Fe5CoNi4 (P2/m)

The starting structure is that of NiFe (P4/mmm), with 1/5 of the Ni replaced by Co in one ordered arrangement.

Method
Structure relaxed by PBEsol in a DFT program. Relaxed separately: the machine-learned potential MACE-MPA-0.

Computing times, on virtual CPUs of a shared Intel Xeon (Granite Rapids) server
Method | k-points | One run
PBEsol | 7×12×3 | 50 s on 16 CPUs
MACE-MPA-0 | n/a | under 1 s on 1 CPU
One run is the wall time to compute the 10-atom cell from scratch, at fixed geometry with those k-points, plus any analysis of its bands, orbitals and charges, which differs between methods.

The density of states is a broadened average over interpolated bands, and can be 20% or more from the value at the Fermi level itself. Bulk Fe5CoNi4 was computed with parallel spins. At its relaxed geometry under PBEsol, the lower of two antiparallel starts ends about 25 meV per magnetic atom higher, and no other order was tried.

Structure
The crystal is monoclinic (P2/m). Its primitive cell in POSCAR format:
Fe5CoNi4
1.0
4.3132 0 -0.036
0 2.4605 0
-1.463 0 10.1315
Fe Co Ni
5 1 4
Direct
0.8004 0 0.9001
0.1996 0 0.0999
0.6008 0 0.3007
0 0 0.5
0.3992 0 0.6993
0.5 0.5 0.5
0.699 0.5 0.1
0.0993 0.5 0.2993
0.9007 0.5 0.7007
0.301 0.5 0.9

Stability
At 0 K, MACE-MPA-0 finds no imaginary vibration in a supercell of 80 atoms.

Properties
Property | Method and value
Formation energy (eV/atom) | PBEsol gives −0.030, MACE-MPA-0 gives −0.030
Spin moment per atom (μB) | PBEsol gives 1.63
Volume per atom (Å³) | PBEsol gives 10.74, MACE-MPA-0 gives 11.43
Bulk modulus (GPa) | MACE-MPA-0 gives 168
Density of states at E_F (states/eV per atom) | PBEsol gives 0.80

It has no band gap in PBEsol, and the states at the Fermi level are mainly Fe d and Ni d.